Computed properties of AlIn5PNAs3Sb (P1)

AlIn5PNAs3Sb was modelled from Al6P2As3Sb (Cm; itself made from AlAs by substitution) by replacing 83.3% of the Al by In in an ordered pattern, then replacing 50% of the P by N in an ordered pattern.

Method
Our DFT code relaxed the cell in r2SCAN, with our DFT code's soft PAW datasets, plane waves to 500 eV, Gaussian smearing of 0.1 eV. A copy was also relaxed with PBE (our DFT code).

Computing times, on virtual CPUs of a shared Intel Xeon (Granite Rapids) server
Method | k-points | One run
r2SCAN (our DFT code) | 5×5×5 | 2.8 min on 6 CPUs
r2SCAN (VASP) | 5×5×5 | not given
PBE (our DFT code) | 5×5×5 | 3.9 min on 2 CPUs
rSCAN (VASP) | 5×5×5 | not given
HSE06 (our DFT code) | 3×3×3 | 14 min on 2 CPUs
One run is the wall time to compute the 12-atom cell from scratch, at fixed geometry with those k-points, plus any analysis of its bands, orbitals and charges, which differs between methods.

The formation energy's elemental references include orthorhombic P.

Properties
Property | Method and value
Formation energy (eV/atom) | r2SCAN gives −0.280, PBE gives −0.133
Volume per atom (Å³) | r2SCAN gives 25.43, PBE gives 26.25

It has no band gap in r2SCAN.

Stability
At 0 K, the machine-learned potential PET-MAD-S 1.6 finds no imaginary vibration in a supercell of 24 atoms. Its r2SCAN energy of mixing from AlIn5P2As3Sb and AlIn5N2As3Sb in the P1 structure is +7 meV/atom.

Structure
data_AlIn5PNAs3Sb
_symmetry_space_group_name_H-M 'P1'
_symmetry_Int_Tables_number 1
_cell_length_a 6.822
_cell_length_b 7.177
_cell_length_c 7.189
_cell_angle_alpha 119.87
_cell_angle_beta 90.18
_cell_angle_gamma 90.07
loop_
_atom_site_label
_atom_site_fract_x
_atom_site_fract_y
_atom_site_fract_z
In1 0.9882 0.0451 0.3479
In2 0.5605 0.3343 0.3481
In3 0.9884 0.6335 0.6235
Al1 0.5091 0.9815 0.6459
In4 0.9667 0.3213 0.0371
In5 0.4932 0.6851 0.9988
N1 0.8817 0.3335 0.3411
P1 0.8567 0.9952 0.6632
As1 0.3778 0.0167 0.3527
As2 0.3778 0.6696 0.647
As3 0.8794 0.6707 0.0015
Sb1 0.3765 0.3134 0.9932